Relaxed structures: MgTe

A uniaxial stress strained MgTe along [11-20]. Positive strain is tensile. The atoms and the rest of the lattice relaxed, so that the only stress is the imposed one.

MgTe (P63mc), relaxed in HSE06 (VASP):
{"group": "P6_3mc", "cell": {"a": 4.573, "c": 7.441}, "sites": [["Mg", "2b", "1/3", "2/3", 0.9968], ["Te", "2b", "1/3", "2/3", 0.3732]]}

MgTe (P63mc), relaxed in MS0 (VASP):
{"group": "P6_3mc", "cell": {"a": 4.584, "c": 7.481}, "sites": [["Mg", "2b", "1/3", "2/3", 0.9972], ["Te", "2b", "1/3", "2/3", 0.3728]]}

MgTe (P63mc), relaxed in r2SCAN0 (VASP):
{"group": "P6_3mc", "cell": {"a": 4.556, "c": 7.404}, "sites": [["Mg", "2b", "1/3", "2/3", 0.9966], ["Te", "2b", "1/3", "2/3", 0.3734]]}

MgTe (P63mc), -1.5% uniaxial strain along [11-20], relaxed in HSE06 (VASP):
{"group": "Cmc2_1", "cell": {"a": 4.504, "b": 7.971, "c": 7.466}, "sites": [["Mg", "4a", 0, 0.333, 0.5025], ["Te", "4a", 0, 0.3365, 0.1275]]}

MgTe (P63mc), -1.5% uniaxial strain along [11-20], relaxed in PBEsol (VASP):
{"group": "Cmc2_1", "cell": {"a": 4.494, "b": 7.955, "c": 7.442}, "sites": [["Mg", "4a", 0, 0.3327, 0.5026], ["Te", "4a", 0, 0.3369, 0.1274]]}

MgTe (P63mc), -1.5% uniaxial strain along [11-20], relaxed in r2SCAN (VASP):
{"group": "Cmc2_1", "cell": {"a": 4.505, "b": 7.972, "c": 7.474}, "sites": [["Mg", "4a", 0, 0.3327, 0.5023], ["Te", "4a", 0, 0.3368, 0.1277]]}

MgTe (P63mc), -1.5% uniaxial strain along [11-20], relaxed in MS0 (VASP):
{"group": "Cmc2_1", "cell": {"a": 4.515, "b": 7.99, "c": 7.505}, "sites": [["Mg", "4a", 0, 0.3331, 0.5021], ["Te", "4a", 0, 0.3364, 0.1279]]}

MgTe (P63mc), -1.5% uniaxial strain along [11-20], relaxed in r2SCAN0 (VASP):
{"group": "Cmc2_1", "cell": {"a": 4.487, "b": 7.942, "c": 7.429}, "sites": [["Mg", "4a", 0, 0.3331, 0.5026], ["Te", "4a", 0, 0.3364, 0.1274]]}

MgTe (P63mc), -3% uniaxial strain along [11-20], relaxed in HSE06 (VASP):
{"group": "Cmc2_1", "cell": {"a": 4.436, "b": 8.019, "c": 7.49}, "sites": [["Mg", "4a", 0, 0.3329, 0.5017], ["Te", "4a", 0, 0.3394, 0.1283]]}

MgTe (P63mc), -3% uniaxial strain along [11-20], relaxed in PBEsol (VASP):
{"group": "Cmc2_1", "cell": {"a": 4.425, "b": 8.005, "c": 7.468}, "sites": [["Mg", "4a", 0, 0.3322, 0.5017], ["Te", "4a", 0, 0.3403, 0.1283]]}

MgTe (P63mc), -3% uniaxial strain along [11-20], relaxed in MS0 (VASP):
{"group": "Cmc2_1", "cell": {"a": 4.446, "b": 8.038, "c": 7.527}, "sites": [["Mg", "4a", 0, 0.333, 0.5014], ["Te", "4a", 0, 0.3392, 0.1286]]}

MgTe (P63mc), -3% uniaxial strain along [11-20], relaxed in r2SCAN0 (VASP):
{"group": "Cmc2_1", "cell": {"a": 4.419, "b": 7.992, "c": 7.453}, "sites": [["Mg", "4a", 0, 0.333, 0.5019], ["Te", "4a", 0, 0.3394, 0.1281]]}

MgTe (P63mc), -4.5% uniaxial strain along [11-20], relaxed in HSE06 (VASP):
{"group": "Cmc2_1", "cell": {"a": 4.367, "b": 8.065, "c": 7.513}, "sites": [["Mg", "4a", 0, 0.3327, 0.501], ["Te", "4a", 0, 0.3423, 0.129]]}

MgTe (P63mc), -4.5% uniaxial strain along [11-20], relaxed in PBEsol (VASP):
{"group": "Cmc2_1", "cell": {"a": 4.357, "b": 8.054, "c": 7.493}, "sites": [["Mg", "4a", 0, 0.3321, 0.5009], ["Te", "4a", 0, 0.3433, 0.1291]]}

MgTe (P63mc), -4.5% uniaxial strain along [11-20], relaxed in r2SCAN (VASP):
{"group": "Cmc2_1", "cell": {"a": 4.368, "b": 8.07, "c": 7.517}, "sites": [["Mg", "4a", 0, 0.3324, 0.5009], ["Te", "4a", 0, 0.3427, 0.1291]]}

MgTe (P63mc), -4.5% uniaxial strain along [11-20], relaxed in MS0 (VASP):
{"group": "Cmc2_1", "cell": {"a": 4.378, "b": 8.084, "c": 7.55}, "sites": [["Mg", "4a", 0, 0.333, 0.5007], ["Te", "4a", 0, 0.3419, 0.1293]]}

MgTe (P63mc), -4.5% uniaxial strain along [11-20], relaxed in r2SCAN0 (VASP):
{"group": "Cmc2_1", "cell": {"a": 4.351, "b": 8.038, "c": 7.478}, "sites": [["Mg", "4a", 0, 0.3329, 0.5011], ["Te", "4a", 0, 0.3422, 0.1289]]}

MgTe (P63mc), -4.5% uniaxial strain along [11-20], other dimensions held, relaxed in HSE06 (VASP):
{"group": "Cmc2_1", "cell": {"a": 4.367, "b": 7.92, "c": 7.44}, "sites": [["Mg", "4a", 0, 0.3323, 0.5009], ["Te", "4a", 0, 0.3407, 0.1291]]}

MgTe (P63mc), -4.5% uniaxial strain along [11-20], other dimensions held, relaxed in PBEsol (VASP):
{"group": "Cmc2_1", "cell": {"a": 4.357, "b": 7.902, "c": 7.414}, "sites": [["Mg", "4a", 0, 0.3316, 0.5009], ["Te", "4a", 0, 0.3415, 0.1291]]}

MgTe (P63mc), -4.5% uniaxial strain along [11-20], other dimensions held, relaxed in r2SCAN (VASP):
{"group": "Cmc2_1", "cell": {"a": 4.368, "b": 7.921, "c": 7.453}, "sites": [["Mg", "4a", 0, 0.3325, 0.5007], ["Te", "4a", 0, 0.3406, 0.1293]]}

MgTe (P63mc), -4.5% uniaxial strain along [11-20], other dimensions held, relaxed in MS0 (VASP):
{"group": "Cmc2_1", "cell": {"a": 4.378, "b": 7.939, "c": 7.481}, "sites": [["Mg", "4a", 0, 0.3326, 0.5005], ["Te", "4a", 0, 0.3403, 0.1295]]}

MgTe (P63mc), -4.5% uniaxial strain along [11-20], other dimensions held, relaxed in r2SCAN0 (VASP):
{"group": "Cmc2_1", "cell": {"a": 4.351, "b": 7.89, "c": 7.404}, "sites": [["Mg", "4a", 0, 0.3325, 0.501], ["Te", "4a", 0, 0.3406, 0.129]]}
